Relaxed structures: PtSe2

Shear strain was applied to PtSe2 between [11-20] and [0001]. The strain is the decrease of the right angle between them, in hundredths of a radian. Only the atoms relaxed in the strained cells.

PtSe2 (P-3m1), relaxed in LDA (VASP) (doubtful: it relaxed to a cell whose proportions differ from the given one's by over 8%):
{"group": "P-3m1", "cell": {"a": 3.751, "c": 4.752}, "sites": [["Pt", "1a", 0, 0, 0], ["Se", "2d", "1/3", "2/3", 0.2658]]}

PtSe2 (P-3m1), relaxed in optB88-vdW (CP2K):
{"group": "P-3m1", "cell": {"a": 3.796, "c": 5.31}, "sites": [["Pt", "1a", 0, 0, 0], ["Se", "2d", "1/3", "2/3", 0.2494]]}

PtSe2 (P-3m1), +0.75% shear strain between [11-20] and [0001], relaxed in r2SCAN+D3(BJ) (our DFT code):
{"group": "P-1", "cell": {"a": 3.73, "b": 3.73, "c": 5.226, "alpha": 90.22, "beta": 90.22, "gamma": 120.0}, "sites": [["Pt", "1a", 0, 0, 0], ["Se", "2i", 0.3356, 0.669, 0.2478]]}

PtSe2 (P-3m1), +0.75% shear strain between [11-20] and [0001], relaxed in rVV10 (our DFT code):
{"group": "P-1", "cell": {"a": 3.827, "b": 3.827, "c": 5.153, "alpha": 90.21, "beta": 90.21, "gamma": 120.0}, "sites": [["Pt", "1a", 0, 0, 0], ["Se", "2i", 0.3355, 0.6689, 0.2556]]}

PtSe2 (P-3m1), +0.75% shear strain between [11-20] and [0001], relaxed in LDA (VASP) (doubtful: it relaxed to a cell whose proportions differ from the given one's by over 8%):
{"group": "P-1", "cell": {"a": 3.751, "b": 3.751, "c": 4.751, "alpha": 90.22, "beta": 90.22, "gamma": 120.0}, "sites": [["Pt", "1a", 0, 0, 0], ["Se", "2i", 0.3353, 0.6687, 0.2658]]}

PtSe2 (P-3m1), +0.75% shear strain between [11-20] and [0001], relaxed in HSE06+D3(BJ) (our DFT code) (doubtful: it relaxed to a cell whose proportions differ from the given one's by over 8%):
{"group": "P-1", "cell": {"a": 3.717, "b": 3.717, "c": 4.783, "alpha": 90.22, "beta": 90.22, "gamma": 120.0}, "sites": [["Pt", "1a", 0, 0, 0], ["Se", "2i", 0.3352, 0.6686, 0.2645]]}

PtSe2 (P-3m1), +0.75% shear strain between [11-20] and [0001], relaxed in optB88-vdW (CP2K):
{"group": "P-1", "cell": {"a": 3.796, "b": 3.796, "c": 5.311, "alpha": 90.22, "beta": 90.22, "gamma": 120.0}, "sites": [["Pt", "1a", 0, 0, 0], ["Se", "2i", 0.3357, 0.669, 0.2493]]}

PtSe2 (P-3m1), +1.5% shear strain between [11-20] and [0001], relaxed in r2SCAN+D3(BJ) (our DFT code):
{"group": "P-1", "cell": {"a": 3.73, "b": 3.73, "c": 5.227, "alpha": 90.43, "beta": 90.43, "gamma": 120.0}, "sites": [["Pt", "1a", 0, 0, 0], ["Se", "2i", 0.3379, 0.6712, 0.2478]]}

PtSe2 (P-3m1), +1.5% shear strain between [11-20] and [0001], relaxed in rVV10 (our DFT code):
{"group": "P-1", "cell": {"a": 3.827, "b": 3.827, "c": 5.153, "alpha": 90.43, "beta": 90.43, "gamma": 120.0}, "sites": [["Pt", "1a", 0, 0, 0], ["Se", "2i", 0.3378, 0.6711, 0.2556]]}

PtSe2 (P-3m1), +1.5% shear strain between [11-20] and [0001], relaxed in LDA (VASP) (doubtful: it relaxed to a cell whose proportions differ from the given one's by over 8%):
{"group": "P-1", "cell": {"a": 3.751, "b": 3.751, "c": 4.751, "alpha": 90.43, "beta": 90.43, "gamma": 120.0}, "sites": [["Pt", "1a", 0, 0, 0], ["Se", "2i", 0.3374, 0.6707, 0.2658]]}

PtSe2 (P-3m1), +1.5% shear strain between [11-20] and [0001], relaxed in HSE06+D3(BJ) (our DFT code) (doubtful: it relaxed to a cell whose proportions differ from the given one's by over 8%):
{"group": "P-1", "cell": {"a": 3.717, "b": 3.717, "c": 4.783, "alpha": 90.43, "beta": 90.43, "gamma": 120.0}, "sites": [["Pt", "1a", 0, 0, 0], ["Se", "2i", 0.3371, 0.6704, 0.2644]]}

PtSe2 (P-3m1), +1.5% shear strain between [11-20] and [0001], relaxed in optB88-vdW (CP2K):
{"group": "P-1", "cell": {"a": 3.796, "b": 3.796, "c": 5.311, "alpha": 90.43, "beta": 90.43, "gamma": 120.0}, "sites": [["Pt", "1a", 0, 0, 0], ["Se", "2i", 0.3381, 0.6714, 0.2493]]}

PtSe2 (P-3m1), +2.25% shear strain between [11-20] and [0001], relaxed in r2SCAN+D3(BJ) (our DFT code):
{"group": "P-1", "cell": {"a": 3.73, "b": 3.73, "c": 5.227, "alpha": 90.65, "beta": 90.65, "gamma": 120.0}, "sites": [["Pt", "1a", 0, 0, 0], ["Se", "2i", 0.3403, 0.6735, 0.2478]]}

PtSe2 (P-3m1), +2.25% shear strain between [11-20] and [0001], relaxed in rVV10 (our DFT code):
{"group": "P-1", "cell": {"a": 3.827, "b": 3.827, "c": 5.153, "alpha": 90.64, "beta": 90.64, "gamma": 120.0}, "sites": [["Pt", "1a", 0, 0, 0], ["Se", "2i", 0.34, 0.6733, 0.2556]]}

PtSe2 (P-3m1), +2.25% shear strain between [11-20] and [0001], relaxed in LDA (VASP) (doubtful: it relaxed to a cell whose proportions differ from the given one's by over 8%):
{"group": "P-1", "cell": {"a": 3.751, "b": 3.751, "c": 4.751, "alpha": 90.65, "beta": 90.65, "gamma": 120.0}, "sites": [["Pt", "1a", 0, 0, 0], ["Se", "2i", 0.3394, 0.6728, 0.2657]]}

PtSe2 (P-3m1), +2.25% shear strain between [11-20] and [0001], relaxed in HSE06+D3(BJ) (our DFT code) (doubtful: it relaxed to a cell whose proportions differ from the given one's by over 8%):
{"group": "P-1", "cell": {"a": 3.717, "b": 3.717, "c": 4.783, "alpha": 90.65, "beta": 90.65, "gamma": 120.0}, "sites": [["Pt", "1a", 0, 0, 0], ["Se", "2i", 0.3391, 0.6724, 0.2644]]}

PtSe2 (P-3m1), +2.25% shear strain between [11-20] and [0001], relaxed in optB88-vdW (CP2K):
{"group": "P-1", "cell": {"a": 3.796, "b": 3.796, "c": 5.312, "alpha": 90.65, "beta": 90.65, "gamma": 120.0}, "sites": [["Pt", "1a", 0, 0, 0], ["Se", "2i", 0.3404, 0.6737, 0.2493]]}
